Crystal record: Mg2YLuAu4Zn4 (P2/c)

Mg2YLuAu4Zn4 was derived from MgYAu2Zn2 (P-3m1) by making a 2 + 2 superlattice of Y and Lu (11-20) planes.

Method
Structure relaxed by r2SCAN in the program VASP. Relaxed separately: PBEsol (VASP) and the machine-learned potential SevenNet-l3i5.

Computing times, on virtual CPUs of a shared Intel Xeon server
Method | k-points | One run
r2SCAN (VASP) | 5×4×4 | not given
r2SCAN (GPAW) | 5×4×4 | 2.4 h on 8 CPUs
PBEsol (VASP) | 5×4×4 | not given
MS-PBEl (VASP) | 5×4×4 | not given
SevenNet-l3i5 | n/a | under 1 s on 1 CPU
One run is the wall time to compute the 24-atom cell from scratch, at fixed geometry with those k-points, plus any analysis of its bands, orbitals and charges, which differs between methods.

The density of states is a broadened average over interpolated bands, and can be 20% or more from the value at the Fermi level itself.

Structure
{"space_group": "P2/c (No. 13)", "abc_angstrom": [6.493, 8.936, 7.7], "angles": [90, 90.04, 90], "sites": [["Mg", "2f", 0.5, 0.3778, 0.25], ["Mg", "2f", 0.5, 0.128, 0.75], ["Zn", "4g", 0.2813, 0.6245, 0.4157], ["Zn", "4g", 0.2911, 0.1252, 0.4177], ["Lu", "2e", 0, 0.3716, 0.25], ["Y", "2e", 0, 0.1222, 0.75], ["Au", "4g", 0.2627, 0.6236, 0.0822], ["Au", "4g", 0.2691, 0.1267, 0.0843]]}

Properties
Formation energy (eV/atom): r2SCAN gives −0.597, PBEsol gives −0.555, SevenNet-l3i5 gives −0.563
Volume per atom (Å³): r2SCAN gives 18.62, PBEsol gives 18.21, SevenNet-l3i5 gives 19.45
Bulk modulus (GPa): SevenNet-l3i5 gives 79
Density of states within 0.4 eV of E_F (states/eV per atom): r2SCAN gives 0.41, PBEsol gives 0.44

It has no band gap in r2SCAN.

Stability
At 0 K, SevenNet-l3i5 finds no imaginary vibration in a supercell of 48 atoms.